Relaxed structures: W2RuNi

In W2RuNi, one Ru atom in 8 was replaced by Cu or Ir. All runs used one cell of 32 atoms, in which the atoms and the lattice relaxed.

W2RuNi (P4/mmm), relaxed in r2SCAN+SOC:
{"group": "P4/mmm", "cell": {"a": 3.816, "c": 3.816}, "sites": [["Ni", "1a", 0, 0, 0], ["Ru", "1c", 0.5, 0.5, 0], ["W", "2e", 0, 0.5, 0.5]]}

Cu substituting for Ru in W2RuNi (P4/mmm), 1 in 8, relaxed in r2SCAN:
{"group": "I4/mmm", "cell": {"a": 10.764, "c": 7.643}, "sites": [["Cu", "2a", 0, 0, 0], ["Ni", "8i", 0, 0.2493, 0], ["Ni", "8j", 0, 0.2493, 0.5], ["Ru", "2b", 0, 0, 0.5], ["Ru", "4c", 0, 0.5, 0], ["Ru", "8h", 0.2493, 0.2493, 0], ["W", "16k", 0.1251, 0.3749, 0.25], ["W", "16m", 0.1251, 0.1251, 0.2502]]}

Cu substituting for Ru in W2RuNi (P4/mmm), 1 in 8, relaxed in PBEsol:
{"group": "I4/mmm", "cell": {"a": 10.726, "c": 7.607}, "sites": [["Cu", "2a", 0, 0, 0], ["Ni", "8i", 0, 0.2498, 0], ["Ni", "8j", 0, 0.2493, 0.5], ["Ru", "2b", 0, 0, 0.5], ["Ru", "4c", 0, 0.5, 0], ["Ru", "8h", 0.2493, 0.2493, 0], ["W", "16k", 0.1252, 0.3748, 0.25], ["W", "16m", 0.125, 0.125, 0.2501]]}

Cu substituting for Ru in W2RuNi (P4/mmm), 1 in 8, relaxed in r2SCAN+SOC:
{"group": "I4/mmm", "cell": {"a": 10.768, "c": 7.638}, "sites": [["Cu", "2a", 0, 0, 0], ["Ni", "8i", 0, 0.2494, 0], ["Ni", "8j", 0, 0.2493, 0.5], ["Ru", "2b", 0, 0, 0.5], ["Ru", "4c", 0, 0.5, 0], ["Ru", "8h", 0.2493, 0.2493, 0], ["W", "16k", 0.1251, 0.3749, 0.25], ["W", "16m", 0.125, 0.125, 0.2501]]}

Ir substituting for Ru in W2RuNi (P4/mmm), 1 in 8, relaxed in r2SCAN:
{"group": "I4/mmm", "cell": {"a": 10.774, "c": 7.668}, "sites": [["Ir", "2a", 0, 0, 0], ["Ni", "8i", 0, 0.2485, 0], ["Ni", "8j", 0, 0.2501, 0.5], ["Ru", "2b", 0, 0, 0.5], ["Ru", "4c", 0, 0.5, 0], ["Ru", "8h", 0.2497, 0.2497, 0], ["W", "16k", 0.125, 0.375, 0.25], ["W", "16m", 0.1254, 0.1254, 0.2519]]}

Ir substituting for Ru in W2RuNi (P4/mmm), 1 in 8, relaxed in PBEsol:
{"group": "I4/mmm", "cell": {"a": 10.734, "c": 7.637}, "sites": [["Ir", "2a", 0, 0, 0], ["Ni", "8i", 0, 0.2487, 0], ["Ni", "8j", 0, 0.2501, 0.5], ["Ru", "2b", 0, 0, 0.5], ["Ru", "4c", 0, 0.5, 0], ["Ru", "8h", 0.2497, 0.2497, 0], ["W", "16k", 0.125, 0.375, 0.25], ["W", "16m", 0.1254, 0.1254, 0.2519]]}

Ir substituting for Ru in W2RuNi (P4/mmm), 1 in 8, relaxed in r2SCAN+SOC:
{"group": "I4/mmm", "cell": {"a": 10.778, "c": 7.664}, "sites": [["Ir", "2a", 0, 0, 0], ["Ni", "8i", 0, 0.2486, 0], ["Ni", "8j", 0, 0.2501, 0.5], ["Ru", "2b", 0, 0, 0.5], ["Ru", "4c", 0, 0.5, 0], ["Ru", "8h", 0.2497, 0.2497, 0], ["W", "16k", 0.125, 0.375, 0.25], ["W", "16m", 0.1254, 0.1254, 0.2519]]}
